Relaxed structures: HfZrTa2Ge2

A uniaxial stress strained HfZrTa2Ge2 along [110]. Positive strain is tensile. The atoms and the rest of the lattice relaxed, so that the only stress is the imposed one.

HfZrTa2Ge2 (I4mm), relaxed in optB86b-vdW (VASP):
{"group": "I4mm", "cell": {"a": 3.857, "c": 14.777}, "sites": [["Ge", "2a", 0, 0, 0.1877], ["Ge", "2a", 0, 0, 0.4589], ["Hf", "2a", 0, 0, 0.9995], ["Ta", "4b", 0, 0.5, 0.3237], ["Zr", "2a", 0, 0, 0.6465]]}

HfZrTa2Ge2 (I4mm), relaxed in mBEEF (VASP):
{"group": "I4mm", "cell": {"a": 3.827, "c": 14.684}, "sites": [["Ge", "2a", 0, 0, 0.1881], ["Ge", "2a", 0, 0, 0.4584], ["Hf", "2a", 0, 0, 0.9992], ["Ta", "4b", 0, 0.5, 0.3239], ["Zr", "2a", 0, 0, 0.6465]]}

HfZrTa2Ge2 (I4mm), -1% uniaxial strain along [110], relaxed in r2SCAN (our DFT code):
{"group": "Fmm2", "cell": {"a": 5.41, "b": 5.465, "c": 14.851}, "sites": [["Ge", "4a", 0, 0, 0.5419], ["Ge", "4a", 0, 0, 0.8115], ["Hf", "4a", 0, 0, 0.0001], ["Ta", "8b", 0.25, 0.25, 0.1763], ["Zr", "4a", 0, 0, 0.354]]}

HfZrTa2Ge2 (I4mm), -1% uniaxial strain along [110], relaxed in PBEsol (our DFT code):
{"group": "Fmm2", "cell": {"a": 5.369, "b": 5.425, "c": 14.754}, "sites": [["Ge", "4a", 0, 0, 0.5415], ["Ge", "4a", 0, 0, 0.8119], ["Hf", "4a", 0, 0, 0.9998], ["Ta", "8b", 0.25, 0.25, 0.1764], ["Zr", "4a", 0, 0, 0.3542]]}

HfZrTa2Ge2 (I4mm), -1% uniaxial strain along [110], relaxed in HSE06 (our DFT code):
{"group": "Fmm2", "cell": {"a": 5.412, "b": 5.468, "c": 14.825}, "sites": [["Ge", "4a", 0, 0, 0.5424], ["Ge", "4a", 0, 0, 0.8111], ["Hf", "4a", 0, 0, 0.9998], ["Ta", "8b", 0.25, 0.25, 0.1765], ["Zr", "4a", 0, 0, 0.354]]}

HfZrTa2Ge2 (I4mm), -0.5% uniaxial strain along [110], relaxed in r2SCAN (our DFT code):
{"group": "Fmm2", "cell": {"a": 5.437, "b": 5.464, "c": 14.83}, "sites": [["Ge", "4a", 0, 0, 0.5418], ["Ge", "4a", 0, 0, 0.8115], ["Hf", "4a", 0, 0, 0.0004], ["Ta", "8b", 0.25, 0.25, 0.1763], ["Zr", "4a", 0, 0, 0.3538]]}

HfZrTa2Ge2 (I4mm), -0.5% uniaxial strain along [110], relaxed in PBEsol (our DFT code):
{"group": "Fmm2", "cell": {"a": 5.397, "b": 5.424, "c": 14.734}, "sites": [["Ge", "4a", 0, 0, 0.5415], ["Ge", "4a", 0, 0, 0.8119], ["Hf", "4a", 0, 0, 0], ["Ta", "8b", 0.25, 0.25, 0.1764], ["Zr", "4a", 0, 0, 0.3539]]}

HfZrTa2Ge2 (I4mm), -0.5% uniaxial strain along [110], relaxed in HSE06 (our DFT code):
{"group": "Fmm2", "cell": {"a": 5.439, "b": 5.467, "c": 14.805}, "sites": [["Ge", "4a", 0, 0, 0.5423], ["Ge", "4a", 0, 0, 0.8111], ["Hf", "4a", 0, 0, 0.0001], ["Ta", "8b", 0.25, 0.25, 0.1764], ["Zr", "4a", 0, 0, 0.3537]]}

HfZrTa2Ge2 (I4mm), +0.5% uniaxial strain along [110], relaxed in r2SCAN (our DFT code):
{"group": "Fmm2", "cell": {"a": 5.464, "b": 5.492, "c": 14.788}, "sites": [["Ge", "4a", 0, 0, 0.1884], ["Ge", "4a", 0, 0, 0.4582], ["Hf", "4a", 0, 0, 0.9991], ["Ta", "8b", 0.25, 0.25, 0.3237], ["Zr", "4a", 0, 0, 0.6468]]}

HfZrTa2Ge2 (I4mm), +0.5% uniaxial strain along [110], relaxed in PBEsol (our DFT code):
{"group": "Fmm2", "cell": {"a": 5.423, "b": 5.451, "c": 14.695}, "sites": [["Ge", "4a", 0, 0, 0.188], ["Ge", "4a", 0, 0, 0.4586], ["Hf", "4a", 0, 0, 0.9994], ["Ta", "8b", 0.25, 0.25, 0.3236], ["Zr", "4a", 0, 0, 0.6466]]}

HfZrTa2Ge2 (I4mm), +0.5% uniaxial strain along [110], relaxed in HSE06 (our DFT code):
{"group": "Fmm2", "cell": {"a": 5.466, "b": 5.494, "c": 14.764}, "sites": [["Ge", "4a", 0, 0, 0.1889], ["Ge", "4a", 0, 0, 0.4577], ["Hf", "4a", 0, 0, 0.9994], ["Ta", "8b", 0.25, 0.25, 0.3236], ["Zr", "4a", 0, 0, 0.6468]]}

HfZrTa2Ge2 (I4mm), +1% uniaxial strain along [110], relaxed in r2SCAN (our DFT code):
{"group": "Fmm2", "cell": {"a": 5.464, "b": 5.519, "c": 14.767}, "sites": [["Ge", "4a", 0, 0, 0.1884], ["Ge", "4a", 0, 0, 0.4583], ["Hf", "4a", 0, 0, 0.9988], ["Ta", "8b", 0.25, 0.25, 0.3237], ["Zr", "4a", 0, 0, 0.647]]}

HfZrTa2Ge2 (I4mm), +1% uniaxial strain along [110], relaxed in PBEsol (our DFT code):
{"group": "Fmm2", "cell": {"a": 5.423, "b": 5.478, "c": 14.674}, "sites": [["Ge", "4a", 0, 0, 0.188], ["Ge", "4a", 0, 0, 0.4586], ["Hf", "4a", 0, 0, 0.9991], ["Ta", "8b", 0.25, 0.25, 0.3236], ["Zr", "4a", 0, 0, 0.6469]]}

HfZrTa2Ge2 (I4mm), +1% uniaxial strain along [110], relaxed in optB86b-vdW (VASP):
{"group": "Fmm2", "cell": {"a": 5.453, "b": 5.508, "c": 14.736}, "sites": [["Ge", "4a", 0, 0, 0.1876], ["Ge", "4a", 0, 0, 0.459], ["Hf", "4a", 0, 0, 0.9989], ["Ta", "8b", 0.25, 0.25, 0.3237], ["Zr", "4a", 0, 0, 0.647]]}

HfZrTa2Ge2 (I4mm), +1% uniaxial strain along [110], relaxed in mBEEF (VASP):
{"group": "Fmm2", "cell": {"a": 5.411, "b": 5.467, "c": 14.643}, "sites": [["Ge", "4a", 0, 0, 0.1882], ["Ge", "4a", 0, 0, 0.4584], ["Hf", "4a", 0, 0, 0.9986], ["Ta", "8b", 0.25, 0.25, 0.3239], ["Zr", "4a", 0, 0, 0.6469]]}

HfZrTa2Ge2 (I4mm), +1% uniaxial strain along [110], relaxed in r2SCAN+SOC (our DFT code):
{"group": "Fmm2", "cell": {"a": 5.465, "b": 5.519, "c": 14.754}, "sites": [["Ge", "4a", 0, 0, 0.1884], ["Ge", "4a", 0, 0, 0.4582], ["Hf", "4a", 0, 0, 0.9987], ["Ta", "8b", 0.25, 0.25, 0.3237], ["Zr", "4a", 0, 0, 0.6471]]}

HfZrTa2Ge2 (I4mm), +1% uniaxial strain along [110], relaxed in HSE06 (our DFT code):
{"group": "Fmm2", "cell": {"a": 5.466, "b": 5.521, "c": 14.744}, "sites": [["Ge", "4a", 0, 0, 0.1889], ["Ge", "4a", 0, 0, 0.4577], ["Hf", "4a", 0, 0, 0.9991], ["Ta", "8b", 0.25, 0.25, 0.3236], ["Zr", "4a", 0, 0, 0.647]]}

HfZrTa2Ge2 (I4mm), +1% uniaxial strain along [110], other dimensions held, relaxed in r2SCAN (our DFT code):
{"group": "Fmm2", "cell": {"a": 5.464, "b": 5.519, "c": 14.81}, "sites": [["Ge", "4a", 0, 0, 0.1885], ["Ge", "4a", 0, 0, 0.4582], ["Hf", "4a", 0, 0, 0.9989], ["Ta", "8b", 0.25, 0.25, 0.3237], ["Zr", "4a", 0, 0, 0.6469]]}

HfZrTa2Ge2 (I4mm), +1% uniaxial strain along [110], other dimensions held, relaxed in PBEsol (our DFT code):
{"group": "Fmm2", "cell": {"a": 5.424, "b": 5.478, "c": 14.715}, "sites": [["Ge", "4a", 0, 0, 0.1881], ["Ge", "4a", 0, 0, 0.4585], ["Hf", "4a", 0, 0, 0.9993], ["Ta", "8b", 0.25, 0.25, 0.3236], ["Zr", "4a", 0, 0, 0.6468]]}

HfZrTa2Ge2 (I4mm), +1% uniaxial strain along [110], other dimensions held, relaxed in HSE06 (our DFT code):
{"group": "Fmm2", "cell": {"a": 5.467, "b": 5.521, "c": 14.784}, "sites": [["Ge", "4a", 0, 0, 0.189], ["Ge", "4a", 0, 0, 0.4576], ["Hf", "4a", 0, 0, 0.9993], ["Ta", "8b", 0.25, 0.25, 0.3236], ["Zr", "4a", 0, 0, 0.6469]]}
